Relaxed structures: Cd4SnS5

In Cd4SnS5, every S atom was replaced by Se or Te. Each began in the structure of Cd4SnS5, and the atoms and the lattice relaxed within its symmetry.

Cd4SnS5 (R-3m), relaxed in LDA (CP2K):
{"group": "R-3m", "cell": {"a": 3.855, "c": 46.987}, "sites": [["Cd", "6c", 0, 0, 0.1991], ["Cd", "6c", 0, 0, 0.4025], ["S", "3b", 0, 0, 0.5], ["S", "6c", 0, 0, 0.1008], ["S", "6c", 0, 0, 0.2974], ["Sn", "3a", 0, 0, 0]]}

Cd4SnSe5 (R-3m), unstable to distortion according to a learned potential, relaxed in LDA (CP2K):
{"group": "R-3m", "cell": {"a": 3.999, "c": 48.855}, "sites": [["Cd", "6c", 0, 0, 0.0974], ["Cd", "6c", 0, 0, 0.3009], ["Se", "3a", 0, 0, 0], ["Se", "6c", 0, 0, 0.2023], ["Se", "6c", 0, 0, 0.3994], ["Sn", "3b", 0, 0, 0.5]]}

Cd4SnTe5 (R-3m), unstable to distortion according to a learned potential, relaxed in LDA (CP2K):
{"group": "R-3m", "cell": {"a": 4.252, "c": 52.204}, "sites": [["Cd", "6c", 0, 0, 0.0971], ["Cd", "6c", 0, 0, 0.3011], ["Sn", "3b", 0, 0, 0.5], ["Te", "3a", 0, 0, 0], ["Te", "6c", 0, 0, 0.2017], ["Te", "6c", 0, 0, 0.3997]]}

Cd4SnSe5 (R-3m), held on the lattice of Cd4SnS5, relaxed in r2SCAN (VASP):
{"group": "R-3m", "cell": {"a": 3.913, "c": 47.86}, "sites": [["Cd", "6c", 0, 0, 0.1992], ["Cd", "6c", 0, 0, 0.4024], ["Se", "3b", 0, 0, 0.5], ["Se", "6c", 0, 0, 0.1009], ["Se", "6c", 0, 0, 0.2975], ["Sn", "3a", 0, 0, 0]]}

Cd4SnSe5 (R-3m), held on the lattice of Cd4SnS5, relaxed in PBEsol (VASP):
{"group": "R-3m", "cell": {"a": 3.872, "c": 47.285}, "sites": [["Cd", "6c", 0, 0, 0.0975], ["Cd", "6c", 0, 0, 0.3009], ["Se", "3a", 0, 0, 0], ["Se", "6c", 0, 0, 0.2024], ["Se", "6c", 0, 0, 0.3992], ["Sn", "3b", 0, 0, 0.5]]}

Cd4SnSe5 (R-3m), held on the lattice of Cd4SnS5, relaxed in LDA (CP2K):
{"group": "R-3m", "cell": {"a": 3.855, "c": 46.984}, "sites": [["Cd", "6c", 0, 0, 0.1991], ["Cd", "6c", 0, 0, 0.4024], ["Se", "3b", 0, 0, 0.5], ["Se", "6c", 0, 0, 0.1007], ["Se", "6c", 0, 0, 0.2978], ["Sn", "3a", 0, 0, 0]]}
